ScMn6P4 (P-6m2)

The starting structure is that of ScRh6P4 (P-6), with Rh replaced by Mn.

VASP relaxed the atoms and the lattice in PBE, with PBE PAW potentials (P, Sc_sv, Mn_pv), a 520 eV cutoff, Gaussian smearing of 0.1 eV and 5×5×8 k-points along the computed cell's own vectors. The spins are collinear and spin–orbit coupling is left out, so no moment has an orbital part. An atom's moment is the part within a sphere round it, so the atoms' moments needn't add up to the cell's. In a test, such moments on V to Ni lay typically 0.2 to 0.4 μB from measured ordered moments. In a test, a search of spin orders like the one below ended with antiparallel spins for three in four known antiferromagnets, and with parallel ones for seven in eight ferromagnets.

Computing times, on virtual CPUs of a shared server
Method | k-points | Work | Runs | Total CPU time
PBE (VASP) | 5×5×8 | 1 cell of 11 atoms, relaxed | 6 | 22 h
A total includes any relaxation, mostly from another method's geometry, and further runs for band edges, spin states, other properties or references, whose cells and meshes can differ.

The PBE formation energy is against the pure elements, each relaxed by the same method, and has no fitted corrections. In a test on known compounds, such values lay typically 0.05 eV per atom from measured enthalpies, and over 0.18 in one case of ten. It doesn't show whether the crystal is stable against other compounds.

The crystal is hexagonal, P-6m2 (No. 187), with a = 6.832 Å, c = 3.324 Å. These and the sites are of the conventional cell, and the computed one has 11 atoms.

Element | Site | Position | Spin moment in PBE (μB)
P | 1e | 2/3, 1/3, 0 | −0.06
P | 3k | 0.1821, 0.3642, 1/2 | −0.07
Sc | 1a | 0, 0, 0 | −0.10
Mn | 3j | 0.0725, 0.5362, 0 | 1.98
Mn | 3k | 0.4042, 0.2021, 1/2 | 0.76

Net spin moment of the 11-atom cell: PBE gives 7.87 μB
Formation energy: PBE gives −0.733 eV/atom
Volume: PBE gives 12.21 Å³ per atom

In PBE the state given has parallel spins, and no gap or one of under 0.1 eV. Its spins started with sizes of 4 μB on Mn. The crystal was first relaxed from a start with parallel spins, and two other patterns of signs were then tried at that geometry. The first state is the one given. The nearest other had antiparallel spins that cancel, and lay 12 meV per atom of Mn above it. An order that wasn't tried may lie lower. The relaxation kept the symmetry of the atoms and their starting spins. Any distortions of under 0.02 Å were then averaged out. The crystal started in the space group P-6 and ended in P-6m2.